Relaxed structures: InSe

In InSe, one Se atom in 16 (site 1 of 2) was replaced by C, Rh or Re. All runs used one cell of 32 atoms, in which the atoms and the lattice relaxed.

C substituting for Se (site 1 of 2) in InSe (P-6m2), 1 in 16, relaxed in r2SCAN+rVV10:
{"group": "P3m1", "cell": {"a": 8.021, "c": 16.49}, "sites": [["C", "1a", 0, 0, 0.3757], ["In", "1a", 0, 0, 0.0844], ["In", "1a", 0, 0, 0.9157], ["In", "1c", "2/3", "1/3", 0.4136], ["In", "1c", "2/3", "1/3", 0.5815], ["In", "3d", 0.1517, 0.3033, 0.4065], ["In", "3d", 0.1661, 0.3321, 0.5777], ["In", "3d", 0.5008, 0.0017, 0.9181], ["In", "3d", 0.501, 0.002, 0.087], ["Se", "1a", 0, 0, 0.6567], ["Se", "1b", "1/3", "2/3", 0.1617], ["Se", "1b", "1/3", "2/3", 0.8424], ["Se", "3d", 0.0019, 0.501, 0.3401], ["Se", "3d", 0.0025, 0.5013, 0.6562], ["Se", "3d", 0.33, 0.165, 0.1638], ["Se", "3d", 0.3345, 0.1673, 0.84]]}

C substituting for Se (site 1 of 2) in InSe (P-6m2), 1 in 16, relaxed in rVV10:
{"group": "P3m1", "cell": {"a": 8.198, "c": 16.463}, "sites": [["C", "1a", 0, 0, 0.3721], ["In", "1a", 0, 0, 0.0862], ["In", "1a", 0, 0, 0.9142], ["In", "1c", "2/3", "1/3", 0.413], ["In", "1c", "2/3", "1/3", 0.5842], ["In", "3d", 0.1504, 0.3007, 0.4044], ["In", "3d", 0.166, 0.332, 0.579], ["In", "3d", 0.5008, 0.0017, 0.9162], ["In", "3d", 0.5011, 0.0022, 0.0884], ["Se", "1a", 0, 0, 0.6599], ["Se", "1b", "1/3", "2/3", 0.1643], ["Se", "1b", "1/3", "2/3", 0.8392], ["Se", "3d", 0.0015, 0.5008, 0.3378], ["Se", "3d", 0.003, 0.5015, 0.6596], ["Se", "3d", 0.3301, 0.1651, 0.1669], ["Se", "3d", 0.3343, 0.1672, 0.8367]]}

Rh substituting for Se (site 1 of 2) in InSe (P-6m2), 1 in 16, spin-polarized, relaxed in r2SCAN+rVV10:
{"group": "P3m1", "cell": {"a": 8.091, "c": 15.872}, "sites": [["In", "1a", 0, 0, 0.0861], ["In", "1a", 0, 0, 0.9117], ["In", "1c", "2/3", "1/3", 0.4131], ["In", "1c", "2/3", "1/3", 0.5863], ["In", "3d", 0.1399, 0.2798, 0.3944], ["In", "3d", 0.1619, 0.3237, 0.5722], ["In", "3d", 0.5008, 0.0016, 0.1016], ["In", "3d", 0.5016, 0.0032, 0.9248], ["Rh", "1a", 0, 0, 0.286], ["Se", "1a", 0, 0, 0.6609], ["Se", "1b", "1/3", "2/3", 0.1758], ["Se", "1b", "1/3", "2/3", 0.8488], ["Se", "3d", 0.0019, 0.501, 0.3437], ["Se", "3d", 0.0094, 0.5047, 0.6534], ["Se", "3d", 0.3177, 0.1588, 0.1784], ["Se", "3d", 0.3398, 0.1699, 0.842]]}

Rh substituting for Se (site 1 of 2) in InSe (P-6m2), 1 in 16, spin-polarized, relaxed in rVV10:
{"group": "P3m1", "cell": {"a": 8.282, "c": 15.968}, "sites": [["In", "1a", 0, 0, 0.0821], ["In", "1a", 0, 0, 0.9058], ["In", "1c", "2/3", "1/3", 0.4137], ["In", "1c", "2/3", "1/3", 0.5894], ["In", "3d", 0.1411, 0.2823, 0.3955], ["In", "3d", 0.1625, 0.3251, 0.5757], ["In", "3d", 0.5012, 0.0024, 0.1016], ["In", "3d", 0.5017, 0.0033, 0.9221], ["Rh", "1a", 0, 0, 0.2876], ["Se", "1a", 0, 0, 0.6643], ["Se", "1b", "1/3", "2/3", 0.1761], ["Se", "1b", "1/3", "2/3", 0.8454], ["Se", "3d", 0.0015, 0.5007, 0.3432], ["Se", "3d", 0.0088, 0.5044, 0.6579], ["Se", "3d", 0.3135, 0.1567, 0.1784], ["Se", "3d", 0.3411, 0.1706, 0.8375]]}

Re substituting for Se (site 1 of 2) in InSe (P-6m2), 1 in 16, spin-polarized, relaxed in r2SCAN+rVV10:
{"group": "P3m1", "cell": {"a": 8.063, "c": 16.137}, "sites": [["In", "1a", 0, 0, 0.0758], ["In", "1a", 0, 0, 0.9046], ["In", "1c", "2/3", "1/3", 0.4155], ["In", "1c", "2/3", "1/3", 0.5858], ["In", "3d", 0.0008, 0.5004, 0.0988], ["In", "3d", 0.1455, 0.291, 0.403], ["In", "3d", 0.1625, 0.3251, 0.5763], ["In", "3d", 0.5019, 0.0038, 0.9245], ["Re", "1a", 0, 0, 0.2862], ["Se", "1a", 0, 0, 0.6631], ["Se", "1b", "1/3", "2/3", 0.1743], ["Se", "1b", "1/3", "2/3", 0.8501], ["Se", "3d", 0.0002, 0.5001, 0.3413], ["Se", "3d", 0.0079, 0.504, 0.6563], ["Se", "3d", 0.3112, 0.1556, 0.1735], ["Se", "3d", 0.3442, 0.1721, 0.8412]]}

Re substituting for Se (site 1 of 2) in InSe (P-6m2), 1 in 16, spin-polarized, relaxed in rVV10:
{"group": "P3m1", "cell": {"a": 8.285, "c": 16.055}, "sites": [["In", "1a", 0, 0, 0.0732], ["In", "1a", 0, 0, 0.897], ["In", "1c", "2/3", "1/3", 0.4154], ["In", "1c", "2/3", "1/3", 0.5895], ["In", "3d", 0.0008, 0.5004, 0.1015], ["In", "3d", 0.1436, 0.2872, 0.4004], ["In", "3d", 0.1627, 0.3254, 0.5782], ["In", "3d", 0.5016, 0.0033, 0.9222], ["Re", "1a", 0, 0, 0.2805], ["Se", "1a", 0, 0, 0.6668], ["Se", "1b", "1/3", "2/3", 0.1774], ["Se", "1b", "1/3", "2/3", 0.8466], ["Se", "3d", 0.0002, 0.5001, 0.3414], ["Se", "3d", 0.0086, 0.5043, 0.66], ["Se", "3d", 0.3069, 0.1534, 0.1772], ["Se", "3d", 0.3457, 0.1729, 0.8369]]}
